Relaxed structures: Ga2O3

The outermost plane of Ga on both faces of a (100) film of Ga2O3 was replaced by Al or In. The film has 20 atoms in its cell. They relaxed, at the in-plane lattice that an earlier step gave it.

A (100) film of Ga2O3, about 12 Å thick, relaxed in PBE (Quantum ESPRESSO):
20
Lattice="3.0876 0 0 0 5.8832 0 0 0 23.2652" pbc="T T F"
O 1.544 4.203 6.549
O 1.544 1.669 6.566
Ga 0 2.939 6.833
Ga 1.544 5.873 7.435
O 0 5.862 8.505
O 0 2.96 8.756
Ga 1.544 2.925 9.783
Ga 0 0.058 10.486
O 1.544 1.28 10.63
O 1.544 4.563 10.708
O 0 3.143 12.635
O 0 5.743 12.557
Ga 1.544 4.365 12.779
Ga 0 1.498 13.482
O 1.544 1.463 14.51
O 1.544 4.445 14.76
Ga 0 4.433 15.83
Ga 1.544 1.485 16.432
O 0 0.22 16.716
O 0 2.754 16.699

A (100) film of Ga2O3, about 12 Å thick, with Al for the outermost Ga, relaxed in PBE (Quantum ESPRESSO):
20
Lattice="3.0876 0 0 0 5.8832 0 0 0 23.2081" pbc="T T F"
O 1.544 1.726 6.636
O 1.544 4.148 6.619
Al 0 2.94 6.9
Ga 1.544 5.875 7.414
O 0 5.861 8.488
O 0 2.958 8.721
Ga 1.544 2.927 9.756
Ga 0 0.06 10.459
O 1.544 1.284 10.604
O 1.544 4.562 10.681
O 0 5.745 12.527
O 0 3.139 12.604
Ga 1.544 4.363 12.749
Ga 0 1.497 13.452
O 1.544 1.465 14.487
O 1.544 4.446 14.72
Ga 0 4.431 15.794
Al 1.544 1.483 16.308
O 0 0.275 16.589
O 0 2.697 16.572

A (100) film of Ga2O3, about 12 Å thick, with In for the outermost Ga, relaxed in PBE (Quantum ESPRESSO):
20
Lattice="3.0876 0 0 0 5.8832 0 0 0 23.2081" pbc="T T F"
O 1.544 1.508 6.312
O 1.544 4.349 6.298
In 0 2.93 6.588
Ga 1.544 5.866 7.378
O 0 5.859 8.449
O 0 2.956 8.737
Ga 1.544 2.921 9.763
Ga 0 0.049 10.451
O 1.544 1.268 10.598
O 1.544 4.567 10.676
O 0 5.739 12.532
O 0 3.155 12.61
Ga 1.544 4.374 12.757
Ga 0 1.502 13.445
O 1.544 1.467 14.471
O 1.544 4.447 14.76
Ga 0 4.44 15.83
In 1.544 1.493 16.62
O 0 0.074 16.911
O 0 2.915 16.896
